Computed properties of FeMnCuNi (Pmmm)

FeMnCuNi was built from FePtPdNi (Pmmm; itself made from Ni3Fe by substitution) by replacing Pt by Mn, then replacing Pd by Cu.

We optimised the atoms and lattice with plane-wave PBE in VASP, keeping the symmetry. For comparison we relaxed it with the machine-learned potential MACE-MPA-0.

Computing times, on virtual CPUs of a shared server
Method | k-points | One run
PBE (VASP) | 10×10×10 | 2.6 min on 8 CPUs
MACE-MPA-0 | n/a | under 1 s on 1 CPU
One run is the wall time to compute the 4-atom cell from scratch, at fixed geometry with those k-points, plus any analysis of its bands, orbitals and charges, which differs between methods.

The density of states is a broadened average over interpolated bands, and can be 20% or more from the value at the Fermi level itself. The formation energy's elemental references include antiferromagnetic fcc Mn. The Fermi velocity is from interpolated bands, which at times puts it 10 to 20% too low. Bulk FeMnCuNi was computed with parallel spins. At its relaxed geometry under PBE, one antiparallel start ends about 15 meV per magnetic atom lower, so the moment, gap and stability given are not the ground state's.

Orthorhombic, Pmmm (No. 47), with a = 3.569 Å, b = 3.619 Å, c = 3.686 Å
Fe 1a (0, 0, 0)
Ni 1d (1/2, 0, 1/2)
Cu 1g (0, 1/2, 1/2)
Mn 1f (1/2, 1/2, 0)

Property | PBE | MACE-MPA-0
Formation energy (eV/atom) | 0.088 | 0.058
Spin moment per atom (μB) | 1.57 | n/a
Volume per atom (Å³) | 11.90 | 12.04
Bulk modulus (GPa) | n/a | 151
Density of states at E_F (states/eV per atom) | 0.93 | n/a
Mean Fermi velocity (10⁵ m/s) | 3.2 | n/a

It has no band gap in PBE, and the states at the Fermi level are mainly Fe d, Mn d and Ni d.

At 0 K, MACE-MPA-0 finds no imaginary vibration in a supercell of 32 atoms. In PBE it is unstable against its elements.